Monoclinic Pb6S2SeTe3 from first principles

The starting structure is a calculated one from the Alexandria database (agm004603257).

Method
The geometry is from r2SCAN (our DFT code, 500 eV cutoff) under symmetry constraints. Single-point runs followed with the hybrid HSE06 (our DFT code). Values from PBEsol (our DFT code) and the machine-learned potential PET-MAD-S 1.6 follow a separate relaxation.

Computing times, on virtual CPUs of a shared AMD EPYC server
Method | k-points | One run
r2SCAN (our DFT code) | 4×4×4 | 2.1 min on 1 CPU
r2SCAN (VASP) | 4×4×4 | not given
PBEsol (our DFT code) | 4×4×4 | 82 s on 1 CPU
r2SCAN+rVV10 (our DFT code) | 4×4×4 | 53 s on 1 CPU
HISS (our DFT code) | 2×2×2 | 92 s on 1 CPU
HSE06 (our DFT code) | 2×2×2 | 79 s on 1 CPU
PET-MAD-S 1.6 | n/a | under 1 s on 1 CPU
One run is the wall time to compute the 12-atom cell from scratch, at fixed geometry with those k-points, plus any analysis of its bands, orbitals and charges, which differs between methods.

Spin-orbit coupling is left out of the properties listed below, though the crystal holds Pb and Te. The formation energy's elemental references include the S8 molecule.

Structure
The crystal is monoclinic, C2/m (No. 12), with a = 7.702 Å, b = 13.338 Å, c = 7.692 Å, β = 109.5°. Its sites are S 4h (0, 0.1675, 1/2); Se 2d (0, 1/2, 1/2); Te 2a (0, 0, 0), 4g (0, 0.3359, 0); Pb 4i (0.236, 0, 0.726), 8j (0.254, 0.1699, 0.272).

Stability
The polar vibrations of monochalcogenides of Ge, Sn or Pb are sensitive to the pseudopotential, the basis and, with a narrow gap or none, the k-mesh. Under one functional, two programs can differ on them by tens of cm⁻¹, and even on whether the cell is stable, so a difference between methods needn't come from the functional. At 0 K, PBEsol finds no imaginary vibration at the zone centre.

Properties
Property | r2SCAN | HSE06 | PBEsol | PET-MAD-S 1.6
Band gap (eV) | 0.88 | 1.02 | 0.41 | n/a
Formation energy (eV/atom) | −0.580 | n/a | −0.449 | −0.591
Volume per atom (Å³) | 31.03 | n/a | 29.82 | 31.30
Bulk modulus (GPa) | n/a | n/a | 51 | 45
Shear modulus (GPa) | n/a | n/a | 29 | 22
Debye temperature from elasticity (K) | n/a | n/a | 199 | 178
Highest TO phonon at Γ (cm⁻¹) | n/a | n/a | 159 | 157

In r2SCAN the gap is nearly direct; the valence edge is mainly Te p and Pb s; the conduction edge is mainly Pb p.